Triclinic RbMnO2 from first principles

The starting structure is Materials Project mp-559700.

VASP relaxed the atoms and the lattice in PBE+U, with PBE PAW potentials (O, Mn_pv, Rb_sv), a 520 eV cutoff, Gaussian smearing of 0.05 eV, U = 3.9 eV on Mn d and 4×3×3 k-points along the computed cell's own vectors. r2SCAN was run once at that geometry, with no U, from the same starting spins. The spins are collinear and spin–orbit coupling is left out, so no moment has an orbital part. An atom's moment is the part within a sphere round it, so the atoms' moments needn't add up to the cell's. In a test, such moments on V to Ni lay typically 0.2 to 0.4 μB from measured ordered moments. In a test, a search of spin orders like the one below ended with antiparallel spins for three in four known antiferromagnets, and with parallel ones for seven in eight ferromagnets.

Computing times, on virtual CPUs of a shared Intel Xeon server
Method | k-points | Work | Runs | Total CPU time
PBE+U (VASP) | 4×3×3 | 1 cell of 24 atoms, relaxed | 6 | 4.5 h
r2SCAN (VASP) | 4×3×3 | 1 cell of 24 atoms, fixed geometry | 1 | 87 min
A total includes any relaxation, mostly from another method's geometry, and further runs for band edges, spin states, other properties or references, whose cells and meshes can differ.

The relaxed crystal lies within 0.1 Å of the higher symmetry P-1. In a test of crystals so near a higher symmetry, about one in twenty had stopped over 1 meV per atom short of its minimum. The PBE+U formation energy is against the pure elements, each relaxed by the same method but with no U on Mn. It includes the fitted corrections of Wang et al. (2021) that the Materials Project uses: −0.687 eV for each O and −1.668 eV for each Mn. In a test on known compounds, such values lay typically 0.05 eV per atom from measured enthalpies, and over 0.18 in one case of ten. It doesn't show whether the crystal is stable against other compounds.

The crystal is triclinic, P1 (No. 1), with a = 6.635 Å, b = 7.948 Å, c = 8.640 Å, α = 76.7°, β = 87.9°, γ = 78.5°. These and the sites are of the conventional cell, and the computed one has 24 atoms.

Element | Site | Position | Spin moment in PBE+U (μB) | Spin moment in r2SCAN (μB)
O | 1a | 0.2266, 0.7737, 0.3617 | 0.00 | −0.01
O | 1a | 0.7740, 0.2266, 0.6385 | −0.03 | 0.02
O | 1a | 0.7883, 0.2361, 0.3004 | 0.00 | 0.00
O | 1a | 0.2122, 0.7631, 0.6994 | 0.03 | −0.02
O | 1a | 0.2267, 0.7700, 0.0348 | 0.00 | 0.00
O | 1a | 0.7725, 0.2309, 0.9651 | −0.01 | −0.01
O | 1a | 0.6109, 0.6183, 0.3899 | 0.05 | 0.07
O | 1a | 0.3892, 0.3805, 0.6102 | −0.08 | −0.06
O | 1a | 0.3875, 0.3810, 0.9490 | −0.04 | −0.05
O | 1a | 0.6119, 0.6203, 0.0514 | −0.04 | −0.05
O | 1a | 0.6035, 0.6263, 0.7184 | 0.08 | 0.05
O | 1a | 0.3968, 0.3730, 0.2819 | 0.04 | 0.06
Mn | 1a | 0.4149, 0.6763, 0.2132 | 3.81 | 3.64
Mn | 1a | 0.5846, 0.3252, 0.7869 | 3.81 | 3.64
Mn | 1a | 0.5993, 0.3276, 0.4522 | 3.82 | 3.65
Mn | 1a | 0.4015, 0.6707, 0.5474 | −3.80 | −3.64
Mn | 1a | 0.5957, 0.3244, 0.1195 | −3.81 | −3.65
Mn | 1a | 0.4039, 0.6761, 0.8810 | −3.83 | −3.67
Rb | 1a | 0.1529, 0.1066, 0.1184 | 0.00 | 0.00
Rb | 1a | 0.8464, 0.8943, 0.8808 | 0.00 | 0.00
Rb | 1a | 0.8271, 0.8695, 0.4653 | 0.00 | 0.00
Rb | 1a | 0.1733, 0.1298, 0.5351 | 0.00 | 0.00
Rb | 1a | 0.0188, 0.4605, 0.7692 | 0.00 | 0.00
Rb | 1a | 0.9814, 0.5393, 0.2302 | 0.00 | 0.00

Property | Method and value
Net spin moment of the 24-atom cell | PBE+U gives 0.00 μB, r2SCAN gives 0.00 μB
Formation energy | PBE+U gives −1.933 eV/atom
Volume | PBE+U gives 18.10 Å³ per atom

In PBE+U the state given has antiparallel spins that cancel, and a gap at the computed k-points. Its spins started with sizes of 5 μB on Mn. The crystal was first relaxed from a start with parallel spins, and two other patterns of signs were then tried at that geometry. The lower lay 36 meV per atom of Mn below the first state, so it was relaxed in its turn and is the one given. The first had parallel spins, with a net moment of 24.00 μB for this cell. An order that wasn't tried may lie lower. The relaxation kept the symmetry of the atoms and their starting spins. Any distortions of under 0.02 Å were then averaged out. The crystal started in the space group P-1 and ended in P1. That change may belong to this one state at 0 K, and need not be seen in a sample.